Relaxed structures: Pb2SnSe2Te

One point defect at a time was put into Pb2SnSe2Te: Se vacancy (next to 3 Pb and 3 Sn); Se-on-Te antisite; Sn-on-Pb antisite (next to 3 Se and 3 Te). The perfect cell has 24 atoms. Its lattice was held, and the atoms relaxed.

Pb2SnSe2Te (P3m1), relaxed in HSE06:
{"group": "P3m1", "cell": {"a": 4.402, "c": 10.877}, "sites": [["Pb", "1b", "1/3", "2/3", 0.3371], ["Pb", "1c", "2/3", "1/3", 0.663], ["Se", "1a", 0, 0, 0.5138], ["Se", "1b", "1/3", "2/3", 0.841], ["Sn", "1a", 0, 0, 0.9803], ["Te", "1c", "2/3", "1/3", 0.1649]]}

Pb2SnSe2Te (P3m1), relaxed in r2SCAN:
{"group": "P3m1", "cell": {"a": 4.411, "c": 10.868}, "sites": [["Pb", "1b", "1/3", "2/3", 0.3365], ["Pb", "1c", "2/3", "1/3", 0.6622], ["Se", "1a", 0, 0, 0.4864], ["Se", "1c", "2/3", "1/3", 0.1597], ["Sn", "1a", 0, 0, 0.0195], ["Te", "1b", "1/3", "2/3", 0.8357]]}

A neutral Se vacancy (next to 3 Pb and 3 Sn) in Pb2SnSe2Te (P3m1), 24-atom cell, relaxed in HSE06:
{"group": "P3m1", "cell": {"a": 8.804, "c": 10.877}, "sites": [["Pb", "1a", 0, 0, 0.6729], ["Pb", "1c", "2/3", "1/3", 0.3366], ["Pb", "3d", 0.0244, 0.5122, 0.6513], ["Pb", "3d", 0.1403, 0.2806, 0.3273], ["Se", "1b", "1/3", "2/3", 0.497], ["Se", "3d", 0.3279, 0.164, 0.4875], ["Se", "3d", 0.5033, 0.0067, 0.161], ["Sn", "1b", "1/3", "2/3", 0.0253], ["Sn", "3d", 0.3518, 0.1759, 0.02], ["Te", "1c", "2/3", "1/3", 0.8549], ["Te", "3d", 0.1693, 0.3386, 0.8365]]}

A neutral Se vacancy (next to 3 Pb and 3 Sn) in Pb2SnSe2Te (P3m1), 24-atom cell, relaxed in PBEsol:
{"group": "P3m1", "cell": {"a": 8.707, "c": 10.697}, "sites": [["Pb", "1a", 0, 0, 0.6572], ["Pb", "1c", "2/3", "1/3", 0.3319], ["Pb", "3d", 0.0063, 0.5032, 0.6519], ["Pb", "3d", 0.16, 0.3199, 0.3243], ["Se", "1b", "1/3", "2/3", 0.4815], ["Se", "3d", 0.3325, 0.1662, 0.4937], ["Se", "3d", 0.5004, 0.0008, 0.1675], ["Sn", "1b", "1/3", "2/3", 0.0163], ["Sn", "3d", 0.3326, 0.1663, 0.0195], ["Te", "1c", "2/3", "1/3", 0.8517], ["Te", "3d", 0.1668, 0.3336, 0.8425]]}

A neutral Se vacancy (next to 3 Pb and 3 Sn) in Pb2SnSe2Te (P3m1), 24-atom cell, relaxed in r2SCAN:
{"group": "P3m1", "cell": {"a": 8.822, "c": 10.868}, "sites": [["Pb", "1a", 0, 0, 0.6732], ["Pb", "1c", "2/3", "1/3", 0.3374], ["Pb", "3d", 0.0238, 0.5119, 0.6502], ["Pb", "3d", 0.1401, 0.2803, 0.3258], ["Se", "1b", "1/3", "2/3", 0.495], ["Se", "3d", 0.3283, 0.1642, 0.4878], ["Se", "3d", 0.503, 0.006, 0.1619], ["Sn", "1b", "1/3", "2/3", 0.0267], ["Sn", "3d", 0.3504, 0.1752, 0.0202], ["Te", "1c", "2/3", "1/3", 0.8557], ["Te", "3d", 0.1692, 0.3385, 0.8373]]}

A neutral Se-on-Te antisite in Pb2SnSe2Te (P3m1), 24-atom cell, relaxed in HSE06:
{"group": "P3m1", "cell": {"a": 8.804, "c": 10.877}, "sites": [["Pb", "1a", 0, 0, 0.336], ["Pb", "1b", "1/3", "2/3", 0.6616], ["Pb", "3d", 0.3176, 0.1588, 0.6704], ["Pb", "3d", 0.5032, 0.0063, 0.3405], ["Se", "1a", 0, 0, 0.8277], ["Se", "1b", "1/3", "2/3", 0.1492], ["Se", "1c", "2/3", "1/3", 0.4889], ["Se", "3d", 0.1663, 0.3327, 0.4853], ["Se", "3d", 0.3343, 0.1671, 0.1584], ["Sn", "1c", "2/3", "1/3", 0.0208], ["Sn", "3d", 0.1671, 0.3342, 0.0172], ["Te", "3d", 0.0001, 0.5001, 0.8334]]}

A neutral Se-on-Te antisite in Pb2SnSe2Te (P3m1), 24-atom cell, relaxed in PBEsol:
{"group": "P3m1", "cell": {"a": 8.707, "c": 10.697}, "sites": [["Pb", "1a", 0, 0, 0.3327], ["Pb", "1b", "1/3", "2/3", 0.6581], ["Pb", "3d", 0.3205, 0.1603, 0.6654], ["Pb", "3d", 0.5017, 0.0033, 0.3353], ["Se", "1a", 0, 0, 0.8363], ["Se", "1b", "1/3", "2/3", 0.1552], ["Se", "1c", "2/3", "1/3", 0.4952], ["Se", "3d", 0.1664, 0.3327, 0.4882], ["Se", "3d", 0.3341, 0.167, 0.1617], ["Sn", "1c", "2/3", "1/3", 0.0182], ["Sn", "3d", 0.1645, 0.329, 0.014], ["Te", "3d", 0.5001, 0.0002, 0.8369]]}

A neutral Se-on-Te antisite in Pb2SnSe2Te (P3m1), 24-atom cell, relaxed in r2SCAN:
{"group": "P3m1", "cell": {"a": 8.822, "c": 10.868}, "sites": [["Pb", "1a", 0, 0, 0.3351], ["Pb", "1b", "1/3", "2/3", 0.66], ["Pb", "3d", 0.3182, 0.1591, 0.6697], ["Pb", "3d", 0.5029, 0.0059, 0.34], ["Se", "1a", 0, 0, 0.8288], ["Se", "1b", "1/3", "2/3", 0.1506], ["Se", "1c", "2/3", "1/3", 0.4906], ["Se", "3d", 0.1666, 0.3333, 0.4852], ["Se", "3d", 0.3336, 0.1668, 0.1592], ["Sn", "1c", "2/3", "1/3", 0.0197], ["Sn", "3d", 0.1666, 0.3332, 0.0172], ["Te", "3d", 0.0001, 0.5, 0.8338]]}

A neutral Sn-on-Pb antisite (next to 3 Se and 3 Te) in Pb2SnSe2Te (P3m1), 24-atom cell, relaxed in HSE06 (doubtful: the cells may differ in a second way, such as a distortion that only some of them made, so their differences needn't come from the stated change):
{"group": "P3m1", "cell": {"a": 8.804, "c": 10.877}, "sites": [["Pb", "1c", "2/3", "1/3", 0.3216], ["Pb", "3d", 0.0013, 0.5006, 0.649], ["Pb", "3d", 0.1666, 0.3332, 0.3223], ["Se", "1a", 0, 0, 0.1746], ["Se", "1b", "1/3", "2/3", 0.5016], ["Se", "3d", 0.3226, 0.1613, 0.5047], ["Se", "3d", 0.5025, 0.005, 0.1762], ["Sn", "1a", 0, 0, 0.6414], ["Sn", "1b", "1/3", "2/3", 0.9991], ["Sn", "3d", 0.3339, 0.167, 0.0076], ["Te", "1c", "2/3", "1/3", 0.8466], ["Te", "3d", 0.1664, 0.3329, 0.8452]]}

A neutral Sn-on-Pb antisite (next to 3 Se and 3 Te) in Pb2SnSe2Te (P3m1), 24-atom cell, relaxed in PBEsol:
{"group": "P3m1", "cell": {"a": 8.707, "c": 10.697}, "sites": [["Pb", "1c", "2/3", "1/3", 0.3294], ["Pb", "3d", 0.1672, 0.3344, 0.3302], ["Pb", "3d", 0.5003, 0.0005, 0.6559], ["Se", "1a", 0, 0, 0.1692], ["Se", "1b", "1/3", "2/3", 0.4956], ["Se", "3d", 0.3244, 0.1622, 0.4958], ["Se", "3d", 0.5017, 0.0033, 0.1672], ["Sn", "1a", 0, 0, 0.649], ["Sn", "1b", "1/3", "2/3", 0.0049], ["Sn", "3d", 0.3331, 0.1666, 0.0157], ["Te", "1c", "2/3", "1/3", 0.843], ["Te", "3d", 0.1652, 0.3303, 0.8382]]}

A neutral Sn-on-Pb antisite (next to 3 Se and 3 Te) in Pb2SnSe2Te (P3m1), 24-atom cell, relaxed in r2SCAN (doubtful: the cells may differ in a second way, such as a distortion that only some of them made, so their differences needn't come from the stated change):
{"group": "P3m1", "cell": {"a": 8.822, "c": 10.868}, "sites": [["Pb", "1c", "2/3", "1/3", 0.3225], ["Pb", "3d", 0.0011, 0.5005, 0.6488], ["Pb", "3d", 0.1667, 0.3334, 0.3222], ["Se", "1a", 0, 0, 0.1745], ["Se", "1b", "1/3", "2/3", 0.5011], ["Se", "3d", 0.3218, 0.1609, 0.5045], ["Se", "3d", 0.5028, 0.0057, 0.1765], ["Sn", "1a", 0, 0, 0.6414], ["Sn", "1b", "1/3", "2/3", 0.9991], ["Sn", "3d", 0.3339, 0.167, 0.0079], ["Te", "1c", "2/3", "1/3", 0.8464], ["Te", "3d", 0.1665, 0.333, 0.8452]]}
